Crystal record: AuCuGa2Te3Se (Cm)

This crystal was modelled from AuCuIn2Te4 (I-42m) by replacing In by Ga, then replacing 25% of the Te by Se in an ordered pattern.

Structure relaxed by r2SCAN in our DFT code. Relaxed separately: the hybrid HSE06 (VASP) and PBEsol (our DFT code).

Computing times, on virtual CPUs of a shared AMD EPYC server
Method | k-points | One run
r2SCAN (our DFT code) | 5×5×5 | 1.8 min on 1 CPU
PBEsol (our DFT code) | 5×5×5 | 72 s on 1 CPU
r2SCAN+SOC (our DFT code) | 5×5×5 | 3.1 min on 2 CPUs
HISS (our DFT code) | 3×3×3 | 1.9 min on 1 CPU
HSE06 (VASP) | 3×3×3 | not given
One run is the wall time to compute the 8-atom cell from scratch, at fixed geometry with those k-points, plus any analysis of its bands, orbitals and charges, which differs between methods. Semilocal runs correct the energies, forces and stresses of HISS (our DFT code) and HSE06 (VASP) for a coarse k-mesh, and a single run's time leaves them out.

Spin-orbit coupling is left out of the properties listed below, though the crystal holds Te. The HSE06 k-mesh is coarse, which can put its gap about 0.1 eV off.

The crystal is monoclinic (Cm). Its primitive cell in fractional coordinates:
a, b, c = 7.407, 7.401, 7.388 Å; α, β, γ = 132.13°, 132.15°, 70.18°
Cu 0.9928 0.0211 0
Ga 0.2377 0.7324 0.4783
Ga 0.7594 0.2541 0.5217
Se 0.887 0.3656 0
Te 0.641 0.6373 0.5258
Te 0.3591 0.8827 0
Te 0.1152 0.1115 0.4742
Au 0.508 0.4954 0

Ga has 1 Se at 2.49 and 3 Te at 2.65 to 2.68 Å; Cu has 1 Se at 2.40 and 3 Te at 2.55 to 2.56 Å.

At 0 K, r2SCAN finds no imaginary vibration at the zone centre. Its r2SCAN energy of mixing from AuCuGa2Te4 and AuCuGa2Se4 in the I-42m structure is +10 meV/atom.

Property | r2SCAN | HSE06 | PBEsol
Band gap (eV) | 0.00 | 0.30 | 0.00
Formation energy (eV/atom) | −0.322 | −0.387 | −0.225
Volume per atom (Å³) | 27.26 | 27.31 | 26.75
Bulk modulus (GPa) | n/a | n/a | 58
Shear modulus (GPa) | n/a | n/a | 22
Debye temperature from elasticity (K) | n/a | n/a | 201

It has no band gap in r2SCAN. The hybrid HISS in our DFT code disagrees on the band gap, giving 0.66 eV.